Relaxed structures: MgRh4Zn2In

One point defect at a time was put into MgRh4Zn2In: Mg vacancy; In-on-Zn antisite (site 2 of 2). The perfect cell has 32 atoms. Its lattice was held, and the atoms relaxed.

MgRh4Zn2In (P4/mmm), relaxed in BEEF-vdW (VASP):
{"group": "P4/mmm", "cell": {"a": 4.415, "c": 6.228}, "sites": [["In", "1d", 0.5, 0.5, 0.5], ["Mg", "1a", 0, 0, 0], ["Rh", "4i", 0, 0.5, 0.2455], ["Zn", "1b", 0, 0, 0.5], ["Zn", "1c", 0.5, 0.5, 0]]}

MgRh4Zn2In (P4/mmm), relaxed in r2SCAN+D3(BJ)-ATM (our DFT code):
{"group": "P4/mmm", "cell": {"a": 4.328, "c": 6.111}, "sites": [["In", "1d", 0.5, 0.5, 0.5], ["Mg", "1a", 0, 0, 0], ["Rh", "4i", 0, 0.5, 0.2455], ["Zn", "1b", 0, 0, 0.5], ["Zn", "1c", 0.5, 0.5, 0]]}

A neutral Mg vacancy in MgRh4Zn2In (P4/mmm), 32-atom cell, relaxed in r2SCAN (our DFT code):
{"group": "I4/mmm", "cell": {"a": 8.678, "c": 12.256}, "sites": [["In", "8f", 0.25, 0.25, 0.25], ["Mg", "2b", 0, 0, 0.5], ["Mg", "4c", 0, 0.5, 0], ["Rh", "16n", 0, 0.2404, 0.1179], ["Rh", "16n", 0, 0.2499, 0.3769], ["Zn", "4d", 0, 0.5, 0.25], ["Zn", "4e", 0, 0, 0.2499], ["Zn", "8h", 0.2493, 0.2493, 0.5]]}

A neutral Mg vacancy in MgRh4Zn2In (P4/mmm), 32-atom cell, relaxed in PBEsol (our DFT code):
{"group": "I4/mmm", "cell": {"a": 8.645, "c": 12.204}, "sites": [["In", "8f", 0.25, 0.25, 0.25], ["Mg", "2b", 0, 0, 0.5], ["Mg", "4c", 0, 0.5, 0], ["Rh", "16n", 0, 0.2387, 0.1172], ["Rh", "16n", 0, 0.2501, 0.3766], ["Zn", "4d", 0, 0.5, 0.25], ["Zn", "4e", 0, 0, 0.2505], ["Zn", "8h", 0.2489, 0.2489, 0.5]]}

A neutral Mg vacancy in MgRh4Zn2In (P4/mmm), 32-atom cell, relaxed in BEEF-vdW (VASP):
{"group": "I4/mmm", "cell": {"a": 8.829, "c": 12.455}, "sites": [["In", "8f", 0.25, 0.25, 0.25], ["Mg", "2b", 0, 0, 0.5], ["Mg", "4c", 0, 0.5, 0], ["Rh", "16n", 0, 0.2405, 0.1179], ["Rh", "16n", 0, 0.2501, 0.377], ["Zn", "4d", 0, 0.5, 0.25], ["Zn", "4e", 0, 0, 0.2502], ["Zn", "8h", 0.2492, 0.2492, 0.5]]}

A neutral Mg vacancy in MgRh4Zn2In (P4/mmm), 32-atom cell, relaxed in r2SCAN+D3(BJ)-ATM (our DFT code):
{"group": "I4/mmm", "cell": {"a": 8.655, "c": 12.222}, "sites": [["In", "8f", 0.25, 0.25, 0.25], ["Mg", "2b", 0, 0, 0.5], ["Mg", "4c", 0, 0.5, 0], ["Rh", "16n", 0, 0.2404, 0.1177], ["Rh", "16n", 0, 0.2499, 0.377], ["Zn", "4d", 0, 0.5, 0.25], ["Zn", "4e", 0, 0, 0.25], ["Zn", "8h", 0.2493, 0.2493, 0.5]]}

A neutral In-on-Zn antisite (site 2 of 2) in MgRh4Zn2In (P4/mmm), 32-atom cell, relaxed in r2SCAN (our DFT code):
{"group": "I4/mmm", "cell": {"a": 8.678, "c": 12.256}, "sites": [["In", "2b", 0, 0, 0.5], ["In", "4d", 0, 0.5, 0.25], ["In", "4e", 0, 0, 0.2476], ["Mg", "8h", 0.2487, 0.2487, 0], ["Rh", "16n", 0, 0.2505, 0.1228], ["Rh", "16n", 0, 0.2534, 0.3747], ["Zn", "2a", 0, 0, 0], ["Zn", "4c", 0, 0.5, 0], ["Zn", "8f", 0.25, 0.25, 0.25]]}

A neutral In-on-Zn antisite (site 2 of 2) in MgRh4Zn2In (P4/mmm), 32-atom cell, relaxed in PBEsol (our DFT code):
{"group": "I4/mmm", "cell": {"a": 8.645, "c": 12.204}, "sites": [["In", "2b", 0, 0, 0.5], ["In", "4d", 0, 0.5, 0.25], ["In", "4e", 0, 0, 0.2477], ["Mg", "8h", 0.2488, 0.2488, 0], ["Rh", "16n", 0, 0.2505, 0.1229], ["Rh", "16n", 0, 0.2534, 0.3745], ["Zn", "2a", 0, 0, 0], ["Zn", "4c", 0, 0.5, 0], ["Zn", "8f", 0.25, 0.25, 0.25]]}

A neutral In-on-Zn antisite (site 2 of 2) in MgRh4Zn2In (P4/mmm), 32-atom cell, relaxed in BEEF-vdW (VASP):
{"group": "I4/mmm", "cell": {"a": 8.829, "c": 12.455}, "sites": [["In", "2b", 0, 0, 0.5], ["In", "4d", 0, 0.5, 0.25], ["In", "4e", 0, 0, 0.2477], ["Mg", "8h", 0.2488, 0.2488, 0], ["Rh", "16n", 0, 0.2505, 0.1227], ["Rh", "16n", 0, 0.2532, 0.3749], ["Zn", "2a", 0, 0, 0], ["Zn", "4c", 0, 0.5, 0], ["Zn", "8f", 0.25, 0.25, 0.25]]}

A neutral In-on-Zn antisite (site 2 of 2) in MgRh4Zn2In (P4/mmm), 32-atom cell, relaxed in r2SCAN+D3(BJ)-ATM (our DFT code):
{"group": "I4/mmm", "cell": {"a": 8.655, "c": 12.222}, "sites": [["In", "2b", 0, 0, 0.5], ["In", "4d", 0, 0.5, 0.25], ["In", "4e", 0, 0, 0.2477], ["Mg", "8h", 0.2487, 0.2487, 0], ["Rh", "16n", 0, 0.2505, 0.1227], ["Rh", "16n", 0, 0.2534, 0.3748], ["Zn", "2a", 0, 0, 0], ["Zn", "4c", 0, 0.5, 0], ["Zn", "8f", 0.25, 0.25, 0.25]]}
